MgScInGa (Pmmm)

This crystal was modelled from MgScInAl (Pmmm) by replacing Al by Ga.

How was it computed?
The geometry is from r2SCAN (our DFT code, 500 eV cutoff) under symmetry constraints. Values from the hybrid HSE06 (our DFT code) follow a separate relaxation.

Computing times, on virtual CPUs of a shared AMD EPYC server
Method | k-points | One run
r2SCAN (our DFT code) | 8×8×8 | 25 s on 1 CPU
r2SCAN+D3(BJ)-ATM (our DFT code) | 8×8×8 | 20 s on 1 CPU
OFR2 (VASP) | 8×8×8 | not given
HSE06 (our DFT code) | 7×7×7 | 47 s on 2 CPUs
HSE12s (our DFT code) | 7×7×7 | 37 s on 2 CPUs
One run is the wall time to compute the 4-atom cell from scratch, at fixed geometry with those k-points, plus any analysis of its bands, orbitals and charges, which differs between methods.

The plasma energy is the unscreened one, from the bands' slopes on the Fermi surface, which was sampled on a fine grid of its own, and not on the k-mesh. It is not the plasmon's energy, which is shifted by transitions between bands. Among metals that have been measured, Drude fits to optical data mostly come within 10% of such values for simple and noble metals. They are up to about 40% lower for transition metals and their compounds, and lower still for strongly correlated ones. The mean over directions is a root mean square. The resistivity is only the part that phonons cause in a perfect, ordered crystal, by the Boltzmann equation with harmonic phonons and no thermal expansion. In tests, half of 74 compounds measured 1.1 to 2 times r2SCAN's value, or 1.2 to 2.1 times PBEsol's, in part from their defects. A quarter measured more, carbides often several times as much, and a few about a third less than was computed. The mean over directions is the inverse of the mean conductivity, and is near a polycrystal's value. HSE06 tends to make a metal's bands too wide and its moments too large, so a GGA is often nearer to measurement.

Where are the atoms?
Orthorhombic, Pmmm (No. 47), with a = 4.204 Å, b = 4.315 Å, c = 4.388 Å
Mg 1g (0, 1/2, 1/2)
Ga 1f (1/2, 1/2, 0)
Sc 1a (0, 0, 0)
In 1d (1/2, 0, 1/2)

What does the calculation predict?
Property | r2SCAN | HSE06
Formation energy (eV/atom) | −0.451 | −0.435
Volume per atom (Å³) | 19.90 | 20.04
Resistivity from phonons at 300 K (mean over directions), in μΩ cm | 9.44 | n/a
Drude plasma energy (mean over directions), in eV | 5.21 | n/a

It has no band gap in r2SCAN. It has none in HSE06 or HSE12s either.

What is known of its stability?
At 0 K, r2SCAN finds no imaginary vibration in a supercell of 108 atoms.